Relaxed structures: CoNi4Si10

Biaxial strain was applied to CoNi4Si10 in the (001) plane. Positive strain is tensile. The atoms and the rest of the lattice relaxed, so that the only stress is the imposed one.

CoNi4Si10 (I4/mmm), relaxed in r2SCAN+rVV10 (VASP):
{"group": "I4/mmm", "cell": {"a": 3.797, "c": 26.482}, "sites": [["Co", "2b", 0, 0, 0.5], ["Ni", "4e", 0, 0, 0.101], ["Ni", "4e", 0, 0, 0.2998], ["Si", "4d", 0, 0.5, 0.25], ["Si", "8g", 0, 0.5, 0.049], ["Si", "8g", 0, 0.5, 0.1497]]}

CoNi4Si10 (I4/mmm), relaxed in PBEsol (CP2K):
{"group": "I4/mmm", "cell": {"a": 3.807, "c": 26.851}, "sites": [["Co", "2b", 0, 0, 0.5], ["Ni", "4e", 0, 0, 0.1005], ["Ni", "4e", 0, 0, 0.3], ["Si", "4d", 0, 0.5, 0.25], ["Si", "8g", 0, 0.5, 0.0488], ["Si", "8g", 0, 0.5, 0.1494]]}

CoNi4Si10 (I4/mmm), -0.5% biaxial strain in the (001) plane, relaxed in PBE (VASP):
{"group": "I4/mmm", "cell": {"a": 3.816, "c": 27.25}, "sites": [["Co", "2b", 0, 0, 0.5], ["Ni", "4e", 0, 0, 0.1002], ["Ni", "4e", 0, 0, 0.3002], ["Si", "4d", 0, 0.5, 0.25], ["Si", "8g", 0, 0.5, 0.0486], ["Si", "8g", 0, 0.5, 0.1492]]}

CoNi4Si10 (I4/mmm), -0.5% biaxial strain in the (001) plane, relaxed in PBEsol (CP2K):
{"group": "I4/mmm", "cell": {"a": 3.788, "c": 27.037}, "sites": [["Co", "2b", 0, 0, 0.5], ["Ni", "4e", 0, 0, 0.1004], ["Ni", "4e", 0, 0, 0.3], ["Si", "4d", 0, 0.5, 0.25], ["Si", "8g", 0, 0.5, 0.0487], ["Si", "8g", 0, 0.5, 0.1494]]}

CoNi4Si10 (I4/mmm), +0.5% biaxial strain in the (001) plane, relaxed in PBE (VASP):
{"group": "I4/mmm", "cell": {"a": 3.854, "c": 26.845}, "sites": [["Co", "2b", 0, 0, 0.5], ["Ni", "4e", 0, 0, 0.1005], ["Ni", "4e", 0, 0, 0.3], ["Si", "4d", 0, 0.5, 0.25], ["Si", "8g", 0, 0.5, 0.0488], ["Si", "8g", 0, 0.5, 0.1494]]}

CoNi4Si10 (I4/mmm), +0.5% biaxial strain in the (001) plane, relaxed in PBEsol (CP2K):
{"group": "I4/mmm", "cell": {"a": 3.826, "c": 26.673}, "sites": [["Co", "2b", 0, 0, 0.5], ["Ni", "4e", 0, 0, 0.1006], ["Ni", "4e", 0, 0, 0.3], ["Si", "4d", 0, 0.5, 0.25], ["Si", "8g", 0, 0.5, 0.0488], ["Si", "8g", 0, 0.5, 0.1495]]}

CoNi4Si10 (I4/mmm), +1% biaxial strain in the (001) plane, relaxed in r2SCAN+rVV10 (VASP):
{"group": "I4/mmm", "cell": {"a": 3.836, "c": 26.18}, "sites": [["Co", "2b", 0, 0, 0.5], ["Ni", "4e", 0, 0, 0.1011], ["Ni", "4e", 0, 0, 0.2998], ["Si", "4d", 0, 0.5, 0.25], ["Si", "8g", 0, 0.5, 0.0491], ["Si", "8g", 0, 0.5, 0.1497]]}

CoNi4Si10 (I4/mmm), +1% biaxial strain in the (001) plane, relaxed in PBEsol (CP2K):
{"group": "I4/mmm", "cell": {"a": 3.845, "c": 26.509}, "sites": [["Co", "2b", 0, 0, 0.5], ["Ni", "4e", 0, 0, 0.1007], ["Ni", "4e", 0, 0, 0.2999], ["Si", "4d", 0, 0.5, 0.25], ["Si", "8g", 0, 0.5, 0.0489], ["Si", "8g", 0, 0.5, 0.1496]]}

CoNi4Si10 (I4/mmm), +1% biaxial strain in the (001) plane, other dimensions held, relaxed in PBE (VASP):
{"group": "I4/mmm", "cell": {"a": 3.874, "c": 27.04}, "sites": [["Co", "2b", 0, 0, 0.5], ["Ni", "4e", 0, 0, 0.1003], ["Ni", "4e", 0, 0, 0.3001], ["Si", "4d", 0, 0.5, 0.25], ["Si", "8g", 0, 0.5, 0.0487], ["Si", "8g", 0, 0.5, 0.1494]]}

CoNi4Si10 (I4/mmm), +1% biaxial strain in the (001) plane, other dimensions held, relaxed in PBEsol (CP2K):
{"group": "I4/mmm", "cell": {"a": 3.845, "c": 26.851}, "sites": [["Co", "2b", 0, 0, 0.5], ["Ni", "4e", 0, 0, 0.1005], ["Ni", "4e", 0, 0, 0.3], ["Si", "4d", 0, 0.5, 0.25], ["Si", "8g", 0, 0.5, 0.0488], ["Si", "8g", 0, 0.5, 0.1494]]}
